Relaxed structures: VO2

In VO2, one O atom in 16 was replaced by N or Cl. All runs used one cell of 24 atoms, in which the atoms and the lattice relaxed.

N substituting for O in VO2 (P42/mnm), 1 in 16, spin-polarized, relaxed in PBEsol (Quantum ESPRESSO):
{"group": "Imm2", "cell": {"a": 6.426, "b": 11.206, "c": 6.427}, "sites": [["N", "2a", 0, 0, 0.7007], ["O", "2a", 0, 0, 0.3025], ["O", "2b", 0, 0.5, 0.2992], ["O", "2b", 0, 0.5, 0.6996], ["O", "4d", 0, 0.2505, 0.6994], ["O", "4d", 0, 0.2547, 0.2976], ["O", "8e", 0.1997, 0.1248, 0.0025], ["O", "8e", 0.2005, 0.3746, 0.9975], ["V", "2a", 0, 0, 0.9922], ["V", "2b", 0, 0.5, 0.9974], ["V", "4d", 0, 0.1193, 0.5043], ["V", "4d", 0, 0.2499, 0.0036], ["V", "4d", 0, 0.373, 0.4993]]}

Cl substituting for O in VO2 (P42/mnm), 1 in 16, spin-polarized, relaxed in PBEsol (Quantum ESPRESSO):
{"group": "Imm2", "cell": {"a": 6.329, "b": 11.395, "c": 6.694}, "sites": [["Cl", "2a", 0, 0, 0.2868], ["O", "2a", 0, 0, 0.6769], ["O", "2b", 0, 0.5, 0.2956], ["O", "2b", 0, 0.5, 0.7085], ["O", "4d", 0, 0.2483, 0.3015], ["O", "4d", 0, 0.2602, 0.7106], ["O", "8e", 0.2014, 0.125, 0.9851], ["O", "8e", 0.2021, 0.3736, 0.0129], ["V", "2a", 0, 0, 0.9393], ["V", "2b", 0, 0.5, 0.0034], ["V", "4d", 0, 0.1528, 0.5196], ["V", "4d", 0, 0.2511, 0.016], ["V", "4d", 0, 0.3879, 0.5011]]}
